NaMgVO4 (Cmcm)

The starting structure is that of NaCaVO4 (Cmcm), with Ca replaced by Mg.

Method
VASP relaxed the atoms and the lattice in PBE+U, with PBE PAW potentials (O, Na_pv, Mg, V_pv), a 520 eV cutoff, Gaussian smearing of 0.05 eV, U = 3.25 eV on V d and 5×5×3 k-points along the computed cell's own vectors. r2SCAN was run once at that geometry, with no U, from the same starting spins. The spins are collinear and spin–orbit coupling is left out, so no moment has an orbital part. An atom's moment is the part within a sphere round it, so the atoms' moments needn't add up to the cell's.

Computing times, on virtual CPUs of a shared Intel Xeon server
Method | k-points | Work | Runs | Total CPU time
PBE+U (VASP) | 5×5×3 | 1 cell of 14 atoms, relaxed | 5 | 78 min
r2SCAN (VASP) | 5×5×3 | 1 cell of 14 atoms, fixed geometry | 1 | 14 min
A total includes any relaxation, mostly from another method's geometry, and further runs for band edges, spin states, other properties or references, whose cells and meshes can differ.

The PBE+U formation energy is against the pure elements, each relaxed by the same method but with no U on V. It includes the fitted corrections of Wang et al. (2021) that the Materials Project uses: −0.687 eV for each O and −1.700 eV for each V. In a test on known compounds, such values lay typically 0.05 eV per atom from measured enthalpies, and over 0.18 in one case of ten. It doesn't show whether the crystal is stable against other compounds.

Results
Property | Method and value
Net spin moment of the 14-atom cell | PBE+U gives 0.00 μB, r2SCAN gives 0.04 μB
Formation energy | PBE+U gives −2.592 eV/atom
Volume | PBE+U gives 12.42 Å³ per atom

In PBE+U the state given has no atom with a moment of 0.1 μB or more, and a gap at the computed k-points. Its spins started with sizes of 3 μB on V. The crystal was first relaxed from a start with parallel spins, and two other patterns of signs were then tried at that geometry. Both ended with much the same moments as the first. An order that wasn't tried may lie lower. The relaxation kept the symmetry of the atoms and their starting spins. Any distortions of under 0.02 Å were then averaged out.

Structure
The crystal is orthorhombic (Cmcm). Its 14-atom cell in fractional coordinates:
a, b, c = 5.293, 5.293, 6.837 Å; α, β, γ = 90°, 90°, 114.77°
O 0.2747 0.7253 0.0528
O 0.7253 0.2747 0.5528
O 0.7253 0.2747 0.9472
O 0.2747 0.7253 0.4472
O 0.2133 0.2938 0.75
O 0.7867 0.7062 0.25
O 0.7062 0.7867 0.75
O 0.2938 0.2133 0.25
Na 0.182 0.818 0.75
Na 0.818 0.182 0.25
Mg 0.5 0.5 0.5
Mg 0.5 0.5 0
V 0.8434 0.1566 0.75
V 0.1566 0.8434 0.25

Spin moments in μB, in the same order of atoms:
PBE+U: 0.00 0.00 0.00 0.00 0.00 0.00 0.00 0.00 0.00 0.00 0.00 0.00 0.00 0.00
r2SCAN: 0.00 0.00 0.00 0.00 0.00 0.00 0.00 0.00 0.00 0.00 0.00 0.00 0.00 0.00